Trigonal Sc4Cu3AgO8 from first principles

Sc4Cu3AgO8 was built from ScCuO2 (R-3m) by replacing 25% of the Cu by Ag in an ordered pattern.

How was it computed?
Structure relaxed by HSE06 in the program VASP. Relaxed separately: r2SCAN (VASP) and the machine-learned potential MACE-MPA-0.

Computing times, on virtual CPUs of a shared Intel Xeon server
Method | k-points | One run
HSE06 (VASP) | 3×3×3 | 18 min on 16 CPUs
r2SCAN (VASP) | 5×5×5 | 3.9 min on 6 CPUs
MACE-MPA-0 | n/a | 1 s on 1 CPU
One run is the wall time to compute the 16-atom cell from scratch, at fixed geometry with those k-points, plus any analysis of its bands, orbitals and charges, which differs between methods. Semilocal runs correct the energies, forces and stresses of HSE06 (VASP) for a coarse k-mesh, and a single run's time leaves them out.

The HSE06 k-mesh is coarse, which can put its gap about 0.05 eV off.

What does the calculation predict?
Band gap (eV): HSE06 gives 3.59, r2SCAN gives 2.43
Formation energy (eV/atom): HSE06 gives −2.528, r2SCAN gives −2.586, MACE-MPA-0 gives −2.467
Volume per atom (Å³): HSE06 gives 13.15, r2SCAN gives 13.10, MACE-MPA-0 gives 13.41
Bulk modulus (GPa): MACE-MPA-0 gives 131
Harmonic-mean electron mass (m_e): r2SCAN gives 0.671
Harmonic-mean hole mass (m_e): r2SCAN gives 1.00

In HSE06 the gap is direct in this ordered cell.

What is known of its stability?
At 0 K, MACE-MPA-0 finds no imaginary vibration at the zone centre. Its HSE06 energy of mixing from ScCuO2 and ScAgO2 in the R-3m structure is +12 meV/atom.

Where are the atoms?
The crystal is trigonal (R-3m). Its primitive cell in extended XYZ format, in Å:
16
Lattice="6.4598 0 0 3.2299 -5.5943 0 -3.2299 1.8648 -5.8219" pbc="T T T"
O 6.46 -3.73 -3.812
O 4.831 -0.94 -3.965
O 3.23 -3.714 -3.965
O 1.629 -0.94 -3.965
O 3.23 -0.016 -1.857
O 4.831 -2.789 -1.857
O 0 0 -2.01
O 1.629 -2.789 -1.857
Sc -1.615 0.932 -2.911
Sc 0 -1.865 -2.911
Sc 1.615 0.932 -2.911
Sc 3.23 -1.865 -2.911
Ag 0 0 0
Cu 1.615 -2.797 0
Cu 3.23 0 0
Cu 4.845 -2.797 0

Sc has 6 O at 2.07 to 2.15 Å.